Relaxed structures: V2Se5

Hydrostatic pressure was applied to V2Se5. The atoms and the lattice relaxed at each pressure.

V2Se5 (I4/mmm), unstable to distortion according to a learned potential, relaxed in revPBE (SIESTA):
{"group": "I4/mmm", "cell": {"a": 6.625, "c": 11.591}, "sites": [["Se", "2a", 0, 0, 0], ["Se", "8f", 0.25, 0.25, 0.25], ["V", "4e", 0, 0, 0.199]]}

V2Se5 (I4/mmm), at 2 GPa, relaxed in r2SCAN (VASP):
{"group": "I4/mmm", "cell": {"a": 6.415, "c": 11.13}, "sites": [["Se", "2a", 0, 0, 0], ["Se", "8f", 0.25, 0.25, 0.25], ["V", "4e", 0, 0, 0.2003]]}

V2Se5 (I4/mmm), at 2 GPa, relaxed in PBE (VASP):
{"group": "I4/mmm", "cell": {"a": 6.449, "c": 11.17}, "sites": [["Se", "2a", 0, 0, 0], ["Se", "8f", 0.25, 0.25, 0.25], ["V", "4e", 0, 0, 0.2007]]}

V2Se5 (I4/mmm), at 2 GPa, relaxed in revPBE (SIESTA):
{"group": "I4/mmm", "cell": {"a": 6.596, "c": 11.079}, "sites": [["Se", "2a", 0, 0, 0], ["Se", "8f", 0.25, 0.25, 0.25], ["V", "4e", 0, 0, 0.2046]]}

V2Se5 (I4/mmm), at 4 GPa, relaxed in r2SCAN (VASP):
{"group": "I4/mmm", "cell": {"a": 6.416, "c": 10.64}, "sites": [["Se", "2a", 0, 0, 0], ["Se", "8f", 0.25, 0.25, 0.25], ["V", "4e", 0, 0, 0.2066]]}

V2Se5 (I4/mmm), at 4 GPa, relaxed in PBE (VASP):
{"group": "I4/mmm", "cell": {"a": 6.459, "c": 10.585}, "sites": [["Se", "2a", 0, 0, 0], ["Se", "8f", 0.25, 0.25, 0.25], ["V", "4e", 0, 0, 0.2087]]}

V2Se5 (I4/mmm), at 4 GPa, relaxed in revPBE (SIESTA):
{"group": "I4/mmm", "cell": {"a": 6.598, "c": 10.472}, "sites": [["Se", "2a", 0, 0, 0], ["Se", "8f", 0.25, 0.25, 0.25], ["V", "4e", 0, 0, 0.2133]]}

V2Se5 (I4/mmm), at 6 GPa, relaxed in r2SCAN (VASP):
{"group": "I4/mmm", "cell": {"a": 6.545, "c": 9.113}, "sites": [["Se", "2a", 0, 0, 0], ["Se", "8f", 0.25, 0.25, 0.25], ["V", "4e", 0, 0, 0.2363]]}

V2Se5 (I4/mmm), at 6 GPa, relaxed in PBE (VASP):
{"group": "I4/mmm", "cell": {"a": 6.587, "c": 8.969}, "sites": [["Se", "2a", 0, 0, 0], ["Se", "8f", 0.25, 0.25, 0.25], ["V", "4e", 0, 0, 0.2414]]}

V2Se5 (I4/mmm), at 6 GPa, relaxed in revPBE (SIESTA):
{"group": "I4/mmm", "cell": {"a": 6.628, "c": 9.685}, "sites": [["Se", "2a", 0, 0, 0], ["Se", "8f", 0.25, 0.25, 0.25], ["V", "4e", 0, 0, 0.2276]]}
